Relaxed structures: TiZrGe

Biaxial strain was applied to TiZrGe in the (001) plane. Positive strain is tensile. The atoms and the rest of the lattice relaxed, so that the only stress is the imposed one.

TiZrGe (Cmcm), -2.4% biaxial strain in the (001) plane, relaxed in PBEsol (VASP):
{"group": "Cmcm", "cell": {"a": 3.735, "b": 9.785, "c": 5.685}, "sites": [["Ge", "4c", 0, 0.3909, 0.75], ["Ti", "4a", 0, 0, 0], ["Zr", "4c", 0, 0.3069, 0.25]]}

TiZrGe (Cmcm), -1.2% biaxial strain in the (001) plane, relaxed in PBEsol (VASP):
{"group": "Cmcm", "cell": {"a": 3.781, "b": 9.906, "c": 5.636}, "sites": [["Ge", "4c", 0, 0.3905, 0.75], ["Ti", "4a", 0, 0, 0], ["Zr", "4c", 0, 0.3062, 0.25]]}

TiZrGe (Cmcm), +1.2% biaxial strain in the (001) plane, relaxed in PBEsol (VASP):
{"group": "Cmcm", "cell": {"a": 3.873, "b": 10.146, "c": 5.542}, "sites": [["Ge", "4c", 0, 0.3891, 0.75], ["Ti", "4a", 0, 0, 0], ["Zr", "4c", 0, 0.3055, 0.25]]}

TiZrGe (Cmcm), +2.4% biaxial strain in the (001) plane, relaxed in PBEsol (VASP):
{"group": "Cmcm", "cell": {"a": 3.919, "b": 10.266, "c": 5.499}, "sites": [["Ge", "4c", 0, 0.3886, 0.75], ["Ti", "4a", 0, 0, 0], ["Zr", "4c", 0, 0.3049, 0.25]]}

TiZrGe (Cmcm), +2.4% biaxial strain in the (001) plane, other dimensions held, relaxed in PBEsol (VASP):
{"group": "Cmcm", "cell": {"a": 3.919, "b": 10.266, "c": 5.588}, "sites": [["Ge", "4c", 0, 0.3897, 0.75], ["Ti", "4a", 0, 0, 0], ["Zr", "4c", 0, 0.305, 0.25]]}
